Relaxed structures: SbAlF6

In SbAlF6, every Al atom was replaced by Sc, Ga or In. Each began in the structure of SbAlF6, and the atoms and the lattice relaxed within its symmetry.

SbAlF6 (R-3), relaxed in WC (SIESTA):
{"group": "R-3", "cell": {"a": 5.089, "c": 14.091}, "sites": [["Al", "3a", 0, 0, 0], ["F", "18f", 0.0074, 0.7096, 0.9248], ["Sb", "3b", 0, 0, 0.5]]}

SbScF6 (R-3), unstable to distortion according to a learned potential, relaxed in PBEsol (our DFT code):
{"group": "R-3", "cell": {"a": 5.882, "c": 14.583}, "sites": [["F", "18f", 0.0147, 0.4612, 0.7464], ["Sb", "3b", 0, 0, 0.5], ["Sc", "3a", 0, 0, 0]]}

SbScF6 (R-3), unstable to distortion according to a learned potential, relaxed in WC (SIESTA):
{"group": "R-3", "cell": {"a": 5.368, "c": 15.005}, "sites": [["F", "18f", 0.0194, 0.3724, 0.7457], ["Sb", "3b", 0, 0, 0.5], ["Sc", "3a", 0, 0, 0]]}

SbGaF6 (R-3), relaxed in r2SCAN (our DFT code):
{"group": "R-3", "cell": {"a": 5.246, "c": 14.318}, "sites": [["F", "18f", 0.0177, 0.7152, 0.0769], ["Ga", "3a", 0, 0, 0], ["Sb", "3b", 0, 0, 0.5]]}

SbGaF6 (R-3), relaxed in PBEsol (our DFT code):
{"group": "R-3", "cell": {"a": 5.403, "c": 14.207}, "sites": [["F", "18f", 0.0282, 0.6279, 0.7441], ["Ga", "3a", 0, 0, 0], ["Sb", "3b", 0, 0, 0.5]]}

SbGaF6 (R-3), relaxed in HSE06 (our DFT code):
{"group": "R-3", "cell": {"a": 5.595, "c": 14.18}, "sites": [["F", "18f", 0.0265, 0.5922, 0.744], ["Ga", "3a", 0, 0, 0], ["Sb", "3b", 0, 0, 0.5]]}

SbGaF6 (R-3), relaxed in WC (SIESTA):
{"group": "R-3", "cell": {"a": 5.176, "c": 14.429}, "sites": [["F", "18f", 0.0041, 0.7, 0.9227], ["Ga", "3a", 0, 0, 0], ["Sb", "3b", 0, 0, 0.5]]}

SbInF6 (R-3), relaxed in r2SCAN (our DFT code) (doubtful):
{"group": "R-3", "cell": {"a": 5.488, "c": 15.127}, "sites": [["F", "18f", 0.0101, 0.378, 0.7476], ["In", "3a", 0, 0, 0], ["Sb", "3b", 0, 0, 0.5]]}

SbInF6 (R-3), relaxed in PBEsol (our DFT code):
{"group": "R-3", "cell": {"a": 5.779, "c": 14.818}, "sites": [["F", "18f", 0.0088, 0.5936, 0.7481], ["In", "3a", 0, 0, 0], ["Sb", "3b", 0, 0, 0.5]]}

SbInF6 (R-3), relaxed in WC (SIESTA):
{"group": "R-3", "cell": {"a": 5.319, "c": 15.427}, "sites": [["F", "18f", 0.006, 0.3218, 0.081], ["In", "3a", 0, 0, 0], ["Sb", "3b", 0, 0, 0.5]]}

SbGaF6 (R-3), held on the lattice of SbAlF6, relaxed in r2SCAN (our DFT code):
{"group": "R-3", "cell": {"a": 5.176, "c": 13.991}, "sites": [["F", "18f", 0.0006, 0.7017, 0.0777], ["Ga", "3a", 0, 0, 0], ["Sb", "3b", 0, 0, 0.5]]}

SbGaF6 (R-3), held on the lattice of SbAlF6, relaxed in PBEsol (our DFT code):
{"group": "R-3", "cell": {"a": 5.329, "c": 13.907}, "sites": [["F", "18f", 0.02, 0.3019, 0.0782], ["Ga", "3a", 0, 0, 0], ["Sb", "3b", 0, 0, 0.5]]}

SbGaF6 (R-3), held on the lattice of SbAlF6, relaxed in HSE06 (our DFT code):
{"group": "R-3", "cell": {"a": 5.481, "c": 13.887}, "sites": [["F", "18f", 0.0301, 0.4085, 0.7447], ["Ga", "3a", 0, 0, 0], ["Sb", "3b", 0, 0, 0.5]]}

SbGaF6 (R-3), held on the lattice of SbAlF6, relaxed in WC (SIESTA):
{"group": "R-3", "cell": {"a": 5.092, "c": 14.081}, "sites": [["F", "18f", 0.0163, 0.3705, 0.5886], ["Ga", "3a", 0, 0, 0], ["Sb", "3b", 0, 0, 0.5]]}
